Relaxed structures: Ge3N4

A uniaxial stress strained Ge3N4 along [0001]. Positive strain is tensile. The atoms and the rest of the lattice relaxed, so that the only stress is the imposed one.

Ge3N4 (P63/m), -1.5% uniaxial strain along [0001], relaxed in PBEsol (GPAW):
{"group": "P6_3/m", "cell": {"a": 8.121, "c": 3.052}, "sites": [["Ge", "6h", 0.1691, 0.4076, 0.75], ["N", "2d", "1/3", "2/3", 0.75], ["N", "6h", 0.0234, 0.3305, 0.25]]}

Ge3N4 (P63/m), +1.5% uniaxial strain along [0001], relaxed in PBEsol (GPAW):
{"group": "P6_3/m", "cell": {"a": 8.067, "c": 3.144}, "sites": [["Ge", "6h", 0.1685, 0.4058, 0.75], ["N", "2d", "1/3", "2/3", 0.75], ["N", "6h", 0.0266, 0.3303, 0.25]]}

Ge3N4 (P63/m), +3% uniaxial strain along [0001], relaxed in PBEsol (GPAW):
{"group": "P6_3/m", "cell": {"a": 8.04, "c": 3.191}, "sites": [["Ge", "6h", 0.1685, 0.4049, 0.75], ["N", "2d", "1/3", "2/3", 0.75], ["N", "6h", 0.0284, 0.3302, 0.25]]}

Ge3N4 (P63/m), +3% uniaxial strain along [0001], other dimensions held, relaxed in PBEsol (GPAW):
{"group": "P6_3/m", "cell": {"a": 8.093, "c": 3.191}, "sites": [["Ge", "6h", 0.17, 0.4052, 0.75], ["N", "2d", "1/3", "2/3", 0.75], ["N", "6h", 0.0291, 0.3306, 0.25]]}
